Relaxed structures: Rb2KTaO8

In Rb2KTaO8, every Ta atom was replaced by V or Nb. Each began in the structure of Rb2KTaO8, and the atoms and the lattice relaxed within its symmetry.

Rb2KTaO8 (I-42m), relaxed in r2SCAN (VASP):
{"group": "I-42m", "cell": {"a": 7.047, "c": 7.775}, "sites": [["K", "2b", 0, 0, 0.5], ["O", "8i", 0.1344, 0.1344, 0.8085], ["O", "8i", 0.2069, 0.2069, 0.9787], ["Rb", "4d", 0, 0.5, 0.25], ["Ta", "2a", 0, 0, 0]]}

Rb2KVO8 (I-42m), relaxed in r2SCAN (VASP):
{"group": "I-42m", "cell": {"a": 6.948, "c": 7.597}, "sites": [["K", "2b", 0, 0, 0.5], ["O", "8i", 0.129, 0.129, 0.8151], ["O", "8i", 0.1987, 0.1987, 0.9855], ["Rb", "4d", 0, 0.5, 0.25], ["V", "2a", 0, 0, 0]]}

Rb2KNbO8 (I-42m), relaxed in r2SCAN (VASP):
{"group": "I-42m", "cell": {"a": 7.046, "c": 7.759}, "sites": [["K", "2b", 0, 0, 0.5], ["Nb", "2a", 0, 0, 0], ["O", "8i", 0.1343, 0.1343, 0.8083], ["O", "8i", 0.2067, 0.2067, 0.9773], ["Rb", "4d", 0, 0.5, 0.25]]}
